Trigonal Y2PtSnO6 from first principles

This crystal was derived from La2PtSnO6 (R-3; itself made from LaNiO3 by substitution) by replacing La by Y.

Method
We optimised the atoms and lattice with plane-wave PBEsol in VASP, keeping the symmetry. For comparison we relaxed it with the machine-learned potential SevenNet-0.

Computing times, on virtual CPUs of a shared server
Method | k-points | One run
PBEsol (VASP) | 7×7×7 | 3.8 min on 4 CPUs
LAK (VASP) | 7×7×7 | 12 min on 4 CPUs
SevenNet-0 | n/a | under 1 s on 1 CPU
One run is the wall time to compute the 10-atom cell from scratch, at fixed geometry with those k-points, plus any analysis of its bands, orbitals and charges, which differs between methods.

The density of states is a broadened average over interpolated bands, and can be 20% or more from the value at the Fermi level itself.

Structure
The crystal is trigonal (R-3). Its primitive cell in fractional coordinates:
a, b, c = 5.882, 5.882, 5.882 Å; α, β, γ = 57.73°, 57.73°, 57.73°
O 0.8798 0.2054 0.6403
O 0.2054 0.6403 0.8798
O 0.6403 0.8798 0.2054
O 0.1202 0.7946 0.3597
O 0.3597 0.1202 0.7946
O 0.7946 0.3597 0.1202
Sn 0 0 0
Y 0.213 0.213 0.213
Y 0.787 0.787 0.787
Pt 0.5 0.5 0.5

Stability
At 0 K, SevenNet-0 finds it unstable, with imaginary vibration at the zone centre (down to 58i cm⁻¹).

Properties
Formation energy (eV/atom): PBEsol gives −2.143, SevenNet-0 gives −2.132
Volume per atom (Å³): PBEsol gives 13.64, SevenNet-0 gives 14.12
Density of states at E_F (states/eV per atom): PBEsol gives 0.55

It has no band gap in PBEsol, and the states at the Fermi level are mainly Pt d and O p.